Relaxed structures: WMoO6

In WMoO6, every W atom was replaced by Cr or Re. Each began in the structure of WMoO6, and the atoms and the lattice relaxed within its symmetry.

CrMoO6 (P4/mmm), held on the lattice of WMoO6, spin-polarized, relaxed in PBEsol (Quantum ESPRESSO):
{"group": "P4/mmm", "cell": {"a": 3.798, "c": 7.596}, "sites": [["Cr", "1a", 0, 0, 0], ["Mo", "1b", 0, 0, 0.5], ["O", "2e", 0, 0.5, 0.5], ["O", "2f", 0, 0.5, 0], ["O", "2g", 0, 0, 0.2436]]}
